Computed properties of La3P2Se (Immm)

La3P2Se was derived from La3P2S (Immm) by replacing S by Se.

Structure relaxed by r2SCAN in our DFT code. Relaxed separately: the hybrid HSE06 (our DFT code), PBEsol (our DFT code) and the machine-learned potential MACE-MPA-0.

Computing times, on virtual CPUs of a shared AMD EPYC server
Method | k-points | One run
r2SCAN (our DFT code) | 8×8×8 | 70 s on 1 CPU
PBEsol (our DFT code) | 8×8×8 | 51 s on 1 CPU
r2SCAN (our DFT code, second run) | 8×8×8 | 48 s on 1 CPU
HSE06 (our DFT code) | 7×7×7 | 43 s on 6 CPUs
MACE-MPA-0 | n/a | under 1 s on 1 CPU
One run is the wall time to compute the 6-atom cell from scratch, at fixed geometry with those k-points, plus any analysis of its bands, orbitals and charges, which differs between methods.

The formation energy's elemental references include orthorhombic P. HSE06 tends to make a metal's bands too wide and its moments too large, so a GGA is often nearer to measurement. The density of states is a broadened average over interpolated bands, and can be 20% or more from the value at the Fermi level itself.

The crystal is orthorhombic, Immm (No. 71), with a = 4.288 Å, b = 6.076 Å, c = 12.924 Å. Its sites are P 4j (1/2, 0, 0.1651); Se 2d (0, 1/2, 0); La 2a (0, 0, 0), 4i (0, 0, 0.3249).

At 0 K, r2SCAN finds no imaginary vibration at the zone centre.

Formation energy (eV/atom): r2SCAN gives −2.043, HSE06 gives −2.012, PBEsol gives −1.784, MACE-MPA-0 gives −1.799
Volume per atom (Å³): r2SCAN gives 28.06, HSE06 gives 27.70, PBEsol gives 26.88, MACE-MPA-0 gives 27.98
Bulk modulus (GPa): HSE06 gives 77, PBEsol gives 79, MACE-MPA-0 gives 72
Density of states at E_F (states/eV per atom): r2SCAN gives 0.30, HSE06 gives 0.24, PBEsol gives 0.30
Shear modulus (GPa): HSE06 gives 48, PBEsol gives 45, MACE-MPA-0 gives 42
Debye temperature from elasticity (K): HSE06 gives 319, PBEsol gives 310, MACE-MPA-0 gives 302
Highest phonon at Γ (cm⁻¹): r2SCAN gives 257, HSE06 gives 263, PBEsol gives 255, MACE-MPA-0 gives 239

It has no band gap in r2SCAN, and the states at the Fermi level are mainly La d. It has none in HSE06 either. MS-B86bl in the program VASP has no result, as it failed a test of convergence.